CaLaNi2As2 (P-3m1)

CaLaNi2As2 was built from CaYNi2As2 (P-3m1) by replacing Y by La.

Our DFT code relaxed the cell in r2SCAN, with our DFT code's soft PAW datasets, plane waves to 500 eV, Gaussian smearing of 0.1 eV. A copy was also relaxed with PBEsol (our DFT code).

Computing times, on virtual CPUs of a shared AMD EPYC server
Method | k-points | One run
r2SCAN (our DFT code) | 11×11×5 | 56 s on 1 CPU
PBEsol (our DFT code) | 11×11×5 | 34 s on 1 CPU
MS2 (VASP) | 11×11×5 | not given
MS1 (VASP) | 11×11×5 | not given
HSE03+SOC (our DFT code) | 9×9×4 | 2.9 min on 16 CPUs
HSE06 (our DFT code) | 9×9×4 | 52 s on 6 CPUs
PBEsol+DMFT (w2dynamics) | 12×12×6 | not given
One run is the wall time to compute the 6-atom cell from scratch, at fixed geometry with those k-points, plus any analysis of its bands, orbitals and charges, which differs between methods. DMFT's k-points and times are for primitive cells, which can have fewer atoms, and one run covers its bands and all the iterations of its loop.

The properties listed below are for a state with no moment on Ni. The plasma energy is the unscreened one, from the bands' slopes on the Fermi surface, which was sampled on a fine grid of its own, and not on the k-mesh. It is not the plasmon's energy, which is shifted by transitions between bands. Among metals that have been measured, Drude fits to optical data mostly come within 10% of such values for simple and noble metals. They are up to about 40% lower for transition metals and their compounds, and lower still for strongly correlated ones. The mean over directions is a root mean square, and can be far from the value in any one direction: here the values in the basal plane and along c differ by a factor of up to 7.5. In so anisotropic a metal, the value for the direction that conducts least is rough, and can be off twofold or more. The resistivity is only the part that phonons cause in a perfect, ordered crystal, by the Boltzmann equation with harmonic phonons and no thermal expansion. In tests, half of 74 compounds measured 1.1 to 2 times r2SCAN's value, or 1.2 to 2.1 times PBEsol's, in part from their defects. A quarter measured more, carbides often several times as much, and a few about a third less than was computed. The mean over directions is the inverse of the mean conductivity, and is near a polycrystal's value.

The crystal is trigonal (P-3m1). Its primitive cell in extended XYZ format, in Å:
6
Lattice="4.0752 0 0 -2.0376 3.5293 0 0 0 8.3044" pbc="T T T"
Ca 0 0 0
Ni 0 2.353 2.089
Ni 2.038 1.176 6.216
As 0 2.353 6.286
As 2.038 1.176 2.018
La 0 0 4.152

At 0 K, r2SCAN finds no imaginary vibration in a supercell of 192 atoms.

Property | r2SCAN | PBEsol
Formation energy (eV/atom) | −1.057 | −0.967
Volume per atom (Å³) | 19.91 | 19.33
Resistivity from phonons at 300 K (mean over directions), in μΩ cm | 19.6 | 19.9
Drude plasma energy (mean over directions), in eV | 3.33 | 3.32

It has no band gap in r2SCAN. It has none in HSE03+SOC or HSE06 either. Dynamical mean-field theory (PBEsol+DMFT in w2dynamics; U = 8.5 eV and J = 0.93 eV on Ni d; a static U of 2 eV on As p; no 4f states) describes the paramagnet at 600 K. Such results depend on U and J, and some true Mott insulators stay metals. The paramagnet is a Fermi liquid. It has a mass enhancement of 1.3 and no large unscreened d moment.